Relaxed structures: Nb3Ru4Ga

The amount of Pd in Nb3Ru4Ga was varied, by putting it in place of one Ru atom (next to 3 Ga, 5 Nb and 6 Ru) in cells of 56, 32 and 8 atoms. In each cell the atoms and the lattice relaxed.

Nb3Ru4Ga (R-3m), relaxed in LDA (Quantum ESPRESSO):
{"group": "R-3m", "cell": {"a": 4.334, "c": 21.548}, "sites": [["Ga", "3b", 0, 0, 0.5], ["Nb", "3a", 0, 0, 0], ["Nb", "6c", 0, 0, 0.2483], ["Ru", "6c", 0, 0, 0.1259], ["Ru", "6c", 0, 0, 0.3777]]}

Nb3Ru4Ga (R-3m), relaxed in LAK (VASP):
{"group": "R-3m", "cell": {"a": 4.457, "c": 22.265}, "sites": [["Ga", "3b", 0, 0, 0.5], ["Nb", "3a", 0, 0, 0], ["Nb", "6c", 0, 0, 0.2479], ["Ru", "6c", 0, 0, 0.126], ["Ru", "6c", 0, 0, 0.3785]]}

Nb3Ru4Ga (R-3m), relaxed in HISS (our DFT code):
{"group": "R-3m", "cell": {"a": 4.358, "c": 21.619}, "sites": [["Ga", "3b", 0, 0, 0.5], ["Nb", "3a", 0, 0, 0], ["Nb", "6c", 0, 0, 0.2485], ["Ru", "6c", 0, 0, 0.1258], ["Ru", "6c", 0, 0, 0.3771]]}

Nb3Ru4Ga (R-3m), relaxed in HSE06 (our DFT code):
{"group": "R-3m", "cell": {"a": 4.363, "c": 21.75}, "sites": [["Ga", "3b", 0, 0, 0.5], ["Nb", "3a", 0, 0, 0], ["Nb", "6c", 0, 0, 0.2483], ["Ru", "6c", 0, 0, 0.1258], ["Ru", "6c", 0, 0, 0.3778]]}

Nb3Ru4Ga (R-3m), relaxed in BLYP (SIESTA):
{"group": "R-3m", "cell": {"a": 4.482, "c": 22.304}, "sites": [["Ga", "3b", 0, 0, 0.5], ["Nb", "3a", 0, 0, 0], ["Nb", "6c", 0, 0, 0.248], ["Ru", "6c", 0, 0, 0.1252], ["Ru", "6c", 0, 0, 0.377]]}

Pd substituting for Ru (next to 3 Ga, 5 Nb and 6 Ru) in Nb3Ru4Ga (R-3m), 3.57% Pd, relaxed in r2SCAN (our DFT code):
{"group": "R3", "cell": {"a": 11.624, "c": 21.92}, "sites": [["Ga", "3a", 0, 0, 0.5068], ["Ga", "9b", 0.0472, 0.8086, 0.1642], ["Ga", "9b", 0.1439, 0.4293, 0.4995], ["Nb", "3a", 0, 0, 0.0032], ["Nb", "3a", 0, 0, 0.2626], ["Nb", "3a", 0, 0, 0.7538], ["Nb", "9b", 0.0471, 0.8079, 0.6658], ["Nb", "9b", 0.0471, 0.8121, 0.4177], ["Nb", "9b", 0.0494, 0.8104, 0.9127], ["Nb", "9b", 0.1383, 0.4239, 0.2462], ["Nb", "9b", 0.1419, 0.4317, 0.7533], ["Nb", "9b", 0.1621, 0.4525, 0.0003], ["Pd", "3a", 0, 0, 0.1405], ["Ru", "3a", 0, 0, 0.3915], ["Ru", "3a", 0, 0, 0.6264], ["Ru", "3a", 0, 0, 0.8763], ["Ru", "9b", 0.0477, 0.81, 0.0384], ["Ru", "9b", 0.0478, 0.8107, 0.7887], ["Ru", "9b", 0.0513, 0.812, 0.5416], ["Ru", "9b", 0.0513, 0.7983, 0.2841], ["Ru", "9b", 0.1393, 0.4247, 0.1267], ["Ru", "9b", 0.1404, 0.4224, 0.8738], ["Ru", "9b", 0.1418, 0.4297, 0.3744], ["Ru", "9b", 0.1425, 0.4284, 0.6254]]}

Pd substituting for Ru (next to 3 Ga, 5 Nb and 6 Ru) in Nb3Ru4Ga (R-3m), 3.57% Pd, relaxed in PBEsol (our DFT code):
{"group": "R3", "cell": {"a": 11.562, "c": 21.75}, "sites": [["Ga", "3a", 0, 0, 0.5061], ["Ga", "9b", 0.0473, 0.8086, 0.1642], ["Ga", "9b", 0.1437, 0.4292, 0.4995], ["Nb", "3a", 0, 0, 0.0031], ["Nb", "3a", 0, 0, 0.2626], ["Nb", "3a", 0, 0, 0.7534], ["Nb", "9b", 0.0471, 0.8078, 0.666], ["Nb", "9b", 0.0474, 0.8118, 0.4172], ["Nb", "9b", 0.0494, 0.8108, 0.9131], ["Nb", "9b", 0.1389, 0.425, 0.2467], ["Nb", "9b", 0.1421, 0.4315, 0.7528], ["Nb", "9b", 0.1584, 0.4478, 0.0003], ["Pd", "3a", 0, 0, 0.1395], ["Ru", "3a", 0, 0, 0.39], ["Ru", "3a", 0, 0, 0.6265], ["Ru", "3a", 0, 0, 0.8761], ["Ru", "9b", 0.0478, 0.8097, 0.0391], ["Ru", "9b", 0.0478, 0.8106, 0.7893], ["Ru", "9b", 0.0509, 0.7995, 0.2845], ["Ru", "9b", 0.0509, 0.8116, 0.5413], ["Ru", "9b", 0.1399, 0.4254, 0.1266], ["Ru", "9b", 0.1409, 0.4239, 0.874], ["Ru", "9b", 0.1415, 0.4294, 0.3746], ["Ru", "9b", 0.1427, 0.4285, 0.6251]]}

Pd substituting for Ru (next to 3 Ga, 5 Nb and 6 Ru) in Nb3Ru4Ga (R-3m), 3.57% Pd, relaxed in HSE06 (our DFT code):
{"group": "R3", "cell": {"a": 11.581, "c": 21.845}, "sites": [["Ga", "3a", 0, 0, 0.5077], ["Ga", "9b", 0.0469, 0.8087, 0.1642], ["Ga", "9b", 0.144, 0.429, 0.4992], ["Nb", "3a", 0, 0, 0.0036], ["Nb", "3a", 0, 0, 0.2633], ["Nb", "3a", 0, 0, 0.7541], ["Nb", "9b", 0.0467, 0.8131, 0.4177], ["Nb", "9b", 0.0476, 0.8082, 0.6657], ["Nb", "9b", 0.0498, 0.8103, 0.9126], ["Nb", "9b", 0.1376, 0.4226, 0.246], ["Nb", "9b", 0.1416, 0.4324, 0.7536], ["Nb", "9b", 0.1662, 0.4576, 0.0005], ["Pd", "3a", 0, 0, 0.1416], ["Ru", "3a", 0, 0, 0.3927], ["Ru", "3a", 0, 0, 0.6269], ["Ru", "3a", 0, 0, 0.8766], ["Ru", "9b", 0.0471, 0.8095, 0.0375], ["Ru", "9b", 0.0477, 0.8108, 0.7879], ["Ru", "9b", 0.0515, 0.8123, 0.5422], ["Ru", "9b", 0.0518, 0.7972, 0.2842], ["Ru", "9b", 0.1393, 0.4243, 0.1268], ["Ru", "9b", 0.1396, 0.4213, 0.8738], ["Ru", "9b", 0.1426, 0.4286, 0.6257], ["Ru", "9b", 0.1429, 0.4305, 0.3736]]}

Pd substituting for Ru (next to 3 Ga, 5 Nb and 6 Ru) in Nb3Ru4Ga (R-3m), 6.25% Pd, relaxed in r2SCAN (our DFT code):
{"group": "R3m", "cell": {"a": 8.771, "c": 21.976}, "sites": [["Ga", "3a", 0, 0, 0.4963], ["Ga", "9b", 0.167, 0.3341, 0.835], ["Nb", "3a", 0, 0, 0.2492], ["Nb", "3a", 0, 0, 0.7445], ["Nb", "3a", 0, 0, 0.9983], ["Nb", "9b", 0.1673, 0.3345, 0.5813], ["Nb", "9b", 0.1677, 0.3354, 0.0874], ["Nb", "9b", 0.1737, 0.3473, 0.3336], ["Pd", "3a", 0, 0, 0.8633], ["Ru", "3a", 0, 0, 0.1258], ["Ru", "3a", 0, 0, 0.3745], ["Ru", "3a", 0, 0, 0.6135], ["Ru", "9b", 0.0026, 0.5013, 0.1253], ["Ru", "9b", 0.0031, 0.5015, 0.8753], ["Ru", "9b", 0.1673, 0.3347, 0.9614], ["Ru", "9b", 0.1712, 0.3425, 0.7124]]}

Pd substituting for Ru (next to 3 Ga, 5 Nb and 6 Ru) in Nb3Ru4Ga (R-3m), 6.25% Pd, relaxed in PBEsol (our DFT code):
{"group": "R3m", "cell": {"a": 8.73, "c": 21.795}, "sites": [["Ga", "3a", 0, 0, 0.504], ["Ga", "9b", 0.0008, 0.5004, 0.4983], ["Nb", "3a", 0, 0, 0.0015], ["Nb", "3a", 0, 0, 0.2566], ["Nb", "3a", 0, 0, 0.7508], ["Nb", "9b", 0.0025, 0.5012, 0.2463], ["Nb", "9b", 0.014, 0.507, 0.9998], ["Nb", "9b", 0.1668, 0.3335, 0.0849], ["Pd", "3a", 0, 0, 0.1354], ["Ru", "3a", 0, 0, 0.3861], ["Ru", "3a", 0, 0, 0.6258], ["Ru", "3a", 0, 0, 0.8741], ["Ru", "9b", 0.0016, 0.5008, 0.3724], ["Ru", "9b", 0.0109, 0.5055, 0.6207], ["Ru", "9b", 0.1672, 0.3344, 0.208], ["Ru", "9b", 0.1681, 0.3362, 0.4582]]}

Pd substituting for Ru (next to 3 Ga, 5 Nb and 6 Ru) in Nb3Ru4Ga (R-3m), 6.25% Pd, relaxed in HSE06 (our DFT code):
{"group": "R3m", "cell": {"a": 8.746, "c": 21.815}, "sites": [["Ga", "3a", 0, 0, 0.5013], ["Ga", "9b", 0.1673, 0.3345, 0.832], ["Nb", "3a", 0, 0, 0.0028], ["Nb", "3a", 0, 0, 0.256], ["Nb", "3a", 0, 0, 0.7503], ["Nb", "9b", 0.0015, 0.5007, 0.2462], ["Nb", "9b", 0.002, 0.501, 0.7522], ["Nb", "9b", 0.0069, 0.5035, 0.9993], ["Pd", "3a", 0, 0, 0.1394], ["Ru", "3a", 0, 0, 0.3805], ["Ru", "3a", 0, 0, 0.6245], ["Ru", "3a", 0, 0, 0.8747], ["Ru", "9b", 0.001, 0.5005, 0.3718], ["Ru", "9b", 0.0063, 0.5032, 0.623], ["Ru", "9b", 0.1677, 0.3354, 0.4574], ["Ru", "9b", 0.1698, 0.3396, 0.2083]]}

Pd substituting for Ru (next to 3 Ga, 5 Nb and 6 Ru) in Nb3Ru4Ga (R-3m), 25% Pd, relaxed in r2SCAN (our DFT code):
8
Lattice="2.1919 -3.7964 0 4.3837 0 0 -2.1919 1.2655 7.4638" pbc="T T T"
Nb 0 0 0.026
Ru 2.192 -1.265 0.789
Nb 4.384 -2.531 1.843
Pd 0 0 2.979
Ga 2.192 -1.265 3.703
Ru 4.384 -2.531 4.72
Nb 0 0 5.568
Ru 2.192 -1.265 6.496

Pd substituting for Ru (next to 3 Ga, 5 Nb and 6 Ru) in Nb3Ru4Ga (R-3m), 25% Pd, relaxed in PBEsol (our DFT code):
8
Lattice="2.1814 -3.7783 0 4.3628 0 0 -2.1814 1.2594 7.3902" pbc="T T T"
Nb 0 0 0.026
Ru 2.181 -1.259 0.806
Nb 4.363 -2.519 1.813
Pd 0 0 2.944
Ga 2.181 -1.259 3.661
Ru 4.363 -2.519 4.656
Nb 0 0 5.535
Ru 2.181 -1.259 6.424

Pd substituting for Ru (next to 3 Ga, 5 Nb and 6 Ru) in Nb3Ru4Ga (R-3m), 25% Pd, relaxed in LDA (Quantum ESPRESSO):
8
Lattice="2.1654 -3.7506 0 4.3308 0 0 -2.1654 1.2502 7.3383" pbc="T T T"
Nb 0 0 0.028
Ru 2.165 -1.25 0.808
Nb 4.331 -2.5 1.8
Pd 0 0 2.927
Ga 2.165 -1.25 3.631
Ru 4.331 -2.5 4.615
Nb 0 0 5.501
Ru 2.165 -1.25 6.373

Pd substituting for Ru (next to 3 Ga, 5 Nb and 6 Ru) in Nb3Ru4Ga (R-3m), 25% Pd, relaxed in HISS (our DFT code):
8
Lattice="2.1737 -3.7649 0 4.3474 0 0 -2.1737 1.255 7.5041" pbc="T T T"
Nb 0 0 0.019
Ru 2.174 -1.255 0.698
Nb 4.347 -2.51 1.896
Pd 0 0 3.045
Ga 2.174 -1.255 3.726
Ru 4.347 -2.51 4.766
Nb 0 0 5.574
Ru 2.174 -1.255 6.541

Pd substituting for Ru (next to 3 Ga, 5 Nb and 6 Ru) in Nb3Ru4Ga (R-3m), 25% Pd, relaxed in HSE06 (our DFT code):
8
Lattice="2.1801 -3.776 0 4.3601 0 0 -2.1801 1.2587 7.4924" pbc="T T T"
Nb 0 0 0.022
Ru 2.18 -1.259 0.736
Nb 4.36 -2.517 1.863
Pd 0 0 3.016
Ga 2.18 -1.259 3.713
Ru 4.36 -2.517 4.769
Nb 0 0 5.569
Ru 2.18 -1.259 6.535

Pd substituting for Ru (next to 3 Ga, 5 Nb and 6 Ru) in Nb3Ru4Ga (R-3m), 25% Pd, relaxed in BLYP (SIESTA):
8
Lattice="2.237 -3.8745 0 4.4739 0 0 -2.237 1.2915 7.6718" pbc="T T T"
Nb 0 0 0.022
Ru 2.237 -1.292 0.788
Nb 4.474 -2.583 1.854
Pd 0 0 3.047
Ga 2.237 -1.292 3.808
Ru 4.474 -2.583 4.91
Nb 0 0 5.717
Ru 2.237 -1.292 6.705
